Relaxed structures: InAlO3

In InAlO3, every In atom was replaced by Ga or Y. Each began in the structure of InAlO3, and the atoms and the lattice relaxed within its symmetry.

YAlO3 (R3), relaxed in PBEsol (VASP):
{"group": "R3", "cell": {"a": 5.384, "c": 13.659}, "sites": [["Al", "3a", 0, 0, 0.4977], ["Al", "3a", 0, 0, 0.693], ["O", "9b", 0.0236, 0.3919, 0.081], ["O", "9b", 0.0398, 0.7528, 0.5913], ["Y", "3a", 0, 0, 0.0131], ["Y", "3a", 0, 0, 0.2791]]}

GaAlO3 (R3), held on the lattice of InAlO3, relaxed in PBEsol (VASP) (doubtful: the result may have an error that comes from the set-up or the analysis):
{"group": "R3", "cell": {"a": 5.254, "c": 13.631}, "sites": [["Al", "3a", 0, 0, 0.4966], ["Al", "3a", 0, 0, 0.6928], ["Ga", "3a", 0, 0, 0.0052], ["Ga", "3a", 0, 0, 0.2977], ["O", "9b", 0.0091, 0.7143, 0.5933], ["O", "9b", 0.0302, 0.3633, 0.0759]]}
